Relaxed structures: YScPdCu

In YScPdCu, every Sc atom was replaced by Ti, La or Hf. Each began in the structure of YScPdCu, and the atoms and the lattice relaxed within its symmetry.

YScPdCu (F-43m), relaxed in PBEsol (our DFT code):
{"group": "F-43m", "cell": {"a": 6.701}, "sites": [["Cu", "4d", 0.25, 0.25, 0.75], ["Pd", "4c", 0.25, 0.25, 0.25], ["Sc", "4b", 0, 0, 0.5], ["Y", "4a", 0, 0, 0]]}

YScPdCu (F-43m), relaxed in optB88-vdW (VASP):
{"group": "F-43m", "cell": {"a": 6.77}, "sites": [["Cu", "4d", 0.25, 0.25, 0.75], ["Pd", "4c", 0.25, 0.25, 0.25], ["Sc", "4b", 0, 0, 0.5], ["Y", "4a", 0, 0, 0]]}

YScPdCu (F-43m), relaxed in r2SCAN+D3(BJ)-ATM (our DFT code):
{"group": "F-43m", "cell": {"a": 6.737}, "sites": [["Cu", "4d", 0.25, 0.25, 0.75], ["Pd", "4c", 0.25, 0.25, 0.25], ["Sc", "4b", 0, 0, 0.5], ["Y", "4a", 0, 0, 0]]}

YScPdCu (F-43m), relaxed in MS1 (VASP):
{"group": "F-43m", "cell": {"a": 6.775}, "sites": [["Cu", "4d", 0.25, 0.25, 0.75], ["Pd", "4c", 0.25, 0.25, 0.25], ["Sc", "4b", 0, 0, 0.5], ["Y", "4a", 0, 0, 0]]}

YScPdCu (F-43m), relaxed in HSE06 (our DFT code):
{"group": "F-43m", "cell": {"a": 6.792}, "sites": [["Cu", "4d", 0.25, 0.25, 0.75], ["Pd", "4c", 0.25, 0.25, 0.25], ["Sc", "4b", 0, 0, 0.5], ["Y", "4a", 0, 0, 0]]}

YScPdCu (F-43m), relaxed in HISS (our DFT code):
{"group": "F-43m", "cell": {"a": 6.798}, "sites": [["Cu", "4d", 0.25, 0.25, 0.75], ["Pd", "4c", 0.25, 0.25, 0.25], ["Sc", "4b", 0, 0, 0.5], ["Y", "4a", 0, 0, 0]]}

YTiPdCu (F-43m), spin-polarized, unstable to distortion according to a learned potential, relaxed in PBEsol (our DFT code):
{"group": "F-43m", "cell": {"a": 6.559}, "sites": [["Cu", "4d", 0.25, 0.25, 0.75], ["Pd", "4c", 0.25, 0.25, 0.25], ["Ti", "4b", 0, 0, 0.5], ["Y", "4a", 0, 0, 0]]}

YTiPdCu (F-43m), spin-polarized, unstable to distortion according to a learned potential, relaxed in optB88-vdW (VASP):
{"group": "F-43m", "cell": {"a": 6.637}, "sites": [["Cu", "4d", 0.25, 0.25, 0.75], ["Pd", "4c", 0.25, 0.25, 0.25], ["Ti", "4b", 0, 0, 0.5], ["Y", "4a", 0, 0, 0]]}

YTiPdCu (F-43m), spin-polarized, unstable to distortion according to a learned potential, relaxed in r2SCAN+D3(BJ)-ATM (our DFT code):
{"group": "F-43m", "cell": {"a": 6.616}, "sites": [["Cu", "4d", 0.25, 0.25, 0.75], ["Pd", "4c", 0.25, 0.25, 0.25], ["Ti", "4b", 0, 0, 0.5], ["Y", "4a", 0, 0, 0]]}

YTiPdCu (F-43m), spin-polarized, unstable to distortion according to a learned potential, relaxed in MS1 (VASP):
{"group": "F-43m", "cell": {"a": 6.63}, "sites": [["Cu", "4d", 0.25, 0.25, 0.75], ["Pd", "4c", 0.25, 0.25, 0.25], ["Ti", "4b", 0, 0, 0.5], ["Y", "4a", 0, 0, 0]]}

YTiPdCu (F-43m), spin-polarized, unstable to distortion according to a learned potential, relaxed in HSE06 (our DFT code):
{"group": "F-43m", "cell": {"a": 6.711}, "sites": [["Cu", "4d", 0.25, 0.25, 0.75], ["Pd", "4c", 0.25, 0.25, 0.25], ["Ti", "4b", 0, 0, 0.5], ["Y", "4a", 0, 0, 0]]}

YTiPdCu (F-43m), spin-polarized, unstable to distortion according to a learned potential, relaxed in HISS (our DFT code):
{"group": "F-43m", "cell": {"a": 6.747}, "sites": [["Cu", "4d", 0.25, 0.25, 0.75], ["Pd", "4c", 0.25, 0.25, 0.25], ["Ti", "4b", 0, 0, 0.5], ["Y", "4a", 0, 0, 0]]}

YLaPdCu (F-43m), relaxed in optB88-vdW (VASP):
{"group": "F-43m", "cell": {"a": 7.163}, "sites": [["Cu", "4d", 0.25, 0.25, 0.75], ["La", "4b", 0, 0, 0.5], ["Pd", "4c", 0.25, 0.25, 0.25], ["Y", "4a", 0, 0, 0]]}

YLaPdCu (F-43m), relaxed in r2SCAN+D3(BJ)-ATM (our DFT code):
{"group": "F-43m", "cell": {"a": 7.126}, "sites": [["Cu", "4d", 0.25, 0.25, 0.75], ["La", "4b", 0, 0, 0.5], ["Pd", "4c", 0.25, 0.25, 0.25], ["Y", "4a", 0, 0, 0]]}

YLaPdCu (F-43m), relaxed in MS1 (VASP):
{"group": "F-43m", "cell": {"a": 7.141}, "sites": [["Cu", "4d", 0.25, 0.25, 0.75], ["La", "4b", 0, 0, 0.5], ["Pd", "4c", 0.25, 0.25, 0.25], ["Y", "4a", 0, 0, 0]]}

YLaPdCu (F-43m), relaxed in HISS (our DFT code):
{"group": "F-43m", "cell": {"a": 7.212}, "sites": [["Cu", "4d", 0.25, 0.25, 0.75], ["La", "4b", 0, 0, 0.5], ["Pd", "4c", 0.25, 0.25, 0.25], ["Y", "4a", 0, 0, 0]]}

YHfPdCu (F-43m), unstable to distortion according to a learned potential, relaxed in PBEsol (our DFT code):
{"group": "F-43m", "cell": {"a": 6.687}, "sites": [["Cu", "4d", 0.25, 0.25, 0.75], ["Hf", "4b", 0, 0, 0.5], ["Pd", "4c", 0.25, 0.25, 0.25], ["Y", "4a", 0, 0, 0]]}

YHfPdCu (F-43m), unstable to distortion according to a learned potential, relaxed in optB88-vdW (VASP):
{"group": "F-43m", "cell": {"a": 6.758}, "sites": [["Cu", "4d", 0.25, 0.25, 0.75], ["Hf", "4b", 0, 0, 0.5], ["Pd", "4c", 0.25, 0.25, 0.25], ["Y", "4a", 0, 0, 0]]}

YHfPdCu (F-43m), unstable to distortion according to a learned potential, relaxed in r2SCAN+D3(BJ)-ATM (our DFT code):
{"group": "F-43m", "cell": {"a": 6.726}, "sites": [["Cu", "4d", 0.25, 0.25, 0.75], ["Hf", "4b", 0, 0, 0.5], ["Pd", "4c", 0.25, 0.25, 0.25], ["Y", "4a", 0, 0, 0]]}

YHfPdCu (F-43m), unstable to distortion according to a learned potential, relaxed in MS1 (VASP):
{"group": "F-43m", "cell": {"a": 6.731}, "sites": [["Cu", "4d", 0.25, 0.25, 0.75], ["Hf", "4b", 0, 0, 0.5], ["Pd", "4c", 0.25, 0.25, 0.25], ["Y", "4a", 0, 0, 0]]}

YHfPdCu (F-43m), unstable to distortion according to a learned potential, relaxed in HSE06 (our DFT code):
{"group": "F-43m", "cell": {"a": 6.784}, "sites": [["Cu", "4d", 0.25, 0.25, 0.75], ["Hf", "4b", 0, 0, 0.5], ["Pd", "4c", 0.25, 0.25, 0.25], ["Y", "4a", 0, 0, 0]]}

YHfPdCu (F-43m), unstable to distortion according to a learned potential, relaxed in HISS (our DFT code):
{"group": "F-43m", "cell": {"a": 6.784}, "sites": [["Cu", "4d", 0.25, 0.25, 0.75], ["Hf", "4b", 0, 0, 0.5], ["Pd", "4c", 0.25, 0.25, 0.25], ["Y", "4a", 0, 0, 0]]}

YLaPdCu (F-43m), held on the lattice of YScPdCu, relaxed in r2SCAN (our DFT code):
{"group": "F-43m", "cell": {"a": 6.766}, "sites": [["Cu", "4d", 0.25, 0.25, 0.75], ["La", "4b", 0, 0, 0.5], ["Pd", "4c", 0.25, 0.25, 0.25], ["Y", "4a", 0, 0, 0]]}

YLaPdCu (F-43m), held on the lattice of YScPdCu, relaxed in PBEsol (our DFT code):
{"group": "F-43m", "cell": {"a": 6.701}, "sites": [["Cu", "4d", 0.25, 0.25, 0.75], ["La", "4b", 0, 0, 0.5], ["Pd", "4c", 0.25, 0.25, 0.25], ["Y", "4a", 0, 0, 0]]}

YLaPdCu (F-43m), held on the lattice of YScPdCu, relaxed in optB88-vdW (VASP):
{"group": "F-43m", "cell": {"a": 6.77}, "sites": [["Cu", "4d", 0.25, 0.25, 0.75], ["La", "4b", 0, 0, 0.5], ["Pd", "4c", 0.25, 0.25, 0.25], ["Y", "4a", 0, 0, 0]]}

YLaPdCu (F-43m), held on the lattice of YScPdCu, relaxed in r2SCAN+D3(BJ)-ATM (our DFT code):
{"group": "F-43m", "cell": {"a": 6.737}, "sites": [["Cu", "4d", 0.25, 0.25, 0.75], ["La", "4b", 0, 0, 0.5], ["Pd", "4c", 0.25, 0.25, 0.25], ["Y", "4a", 0, 0, 0]]}

YLaPdCu (F-43m), held on the lattice of YScPdCu, relaxed in MS1 (VASP):
{"group": "F-43m", "cell": {"a": 6.775}, "sites": [["Cu", "4d", 0.25, 0.25, 0.75], ["La", "4b", 0, 0, 0.5], ["Pd", "4c", 0.25, 0.25, 0.25], ["Y", "4a", 0, 0, 0]]}

YLaPdCu (F-43m), held on the lattice of YScPdCu, relaxed in HSE06 (our DFT code):
{"group": "F-43m", "cell": {"a": 6.792}, "sites": [["Cu", "4d", 0.25, 0.25, 0.75], ["La", "4b", 0, 0, 0.5], ["Pd", "4c", 0.25, 0.25, 0.25], ["Y", "4a", 0, 0, 0]]}

YLaPdCu (F-43m), held on the lattice of YScPdCu, relaxed in HISS (our DFT code):
{"group": "F-43m", "cell": {"a": 6.798}, "sites": [["Cu", "4d", 0.25, 0.25, 0.75], ["La", "4b", 0, 0, 0.5], ["Pd", "4c", 0.25, 0.25, 0.25], ["Y", "4a", 0, 0, 0]]}
